Relaxed structures: K3Na3Bi2

In K3Na3Bi2, a fraction x of the Bi atoms was replaced by Sb. Every composition used one cell of 16 atoms with 4 of these sites, and the atoms and the lattice relaxed.

K3Na3Bi2 (Cm), relaxed in PBEsol (VASP):
{"group": "Cm", "cell": {"a": 9.726, "b": 5.624, "c": 10.747, "beta": 90.01}, "sites": [["Bi", "2a", 0.1667, 0.5, 0.8386], ["Bi", "2a", 0.4999, 0.5, 0.3216], ["K", "2a", 0, 0, 0.6664], ["K", "2a", 0.0002, 0, 0.9987], ["K", "2a", 0.1663, 0.5, 0.487], ["Na", "2a", 0.1669, 0.5, 0.1586], ["Na", "2a", 0.3333, 0, 0.2991], ["Na", "2a", 0.3333, 0, 0.8412]]}

K3Na3Sb2 (Cm), relaxed in PBEsol (VASP):
{"group": "Cm", "cell": {"a": 9.561, "b": 5.525, "c": 10.562, "beta": 90.01}, "sites": [["K", "2a", 0, 0, 0.6663], ["K", "2a", 0.0002, 0, 0.9979], ["K", "2a", 0.1665, 0.5, 0.487], ["Na", "2a", 0.1666, 0.5, 0.1585], ["Na", "2a", 0.3333, 0, 0.3006], ["Na", "2a", 0.3335, 0, 0.8411], ["Sb", "2a", 0.1667, 0.5, 0.8386], ["Sb", "2a", 0.4999, 0.5, 0.3212]]}
